Relaxed structures: NdAgSn

Films of NdAgSn with (11-20) faces were cut to different thicknesses. Each has the bulk's composition, and bare surfaces. The in-plane lattice was held at the bulk's, and all atoms relaxed.

NdAgSn (P63mc), spin-polarized, relaxed in PBEsol (VASP):
{"group": "P6_3mc", "cell": {"a": 4.742, "c": 7.562}, "sites": [["Ag", "2b", "1/3", "2/3", 0.1992], ["Nd", "2a", 0, 0, 0.4973], ["Sn", "2b", "1/3", "2/3", 0.777]]}

NdAgSn (P63mc), spin-polarized, relaxed in r2SCAN (VASP):
{"group": "P6_3mc", "cell": {"a": 4.795, "c": 7.879}, "sites": [["Ag", "2b", "1/3", "2/3", 0.2025], ["Nd", "2a", 0, 0, 0.4966], ["Sn", "2b", "1/3", "2/3", 0.7744]]}

The (11-20) surface of NdAgSn (P63mc), 4.7 Å film, spin-polarized, relaxed in PBEsol (VASP):
12
Lattice="7.5626 0 0 0 8.2132 0 0 0 15.3709" pbc="T T F"
Ag 6.129 1.28 6.525
Sn 1.644 1.456 6.453
Sn 5.425 6.758 6.453
Ag 2.348 6.934 6.525
Nd 3.772 4.061 6.635
Nd 7.553 4.153 6.635
Nd 7.553 0.046 8.736
Nd 3.772 8.167 8.736
Ag 2.348 2.827 8.846
Ag 6.129 5.386 8.846
Sn 5.425 2.651 8.917
Sn 1.644 5.562 8.917
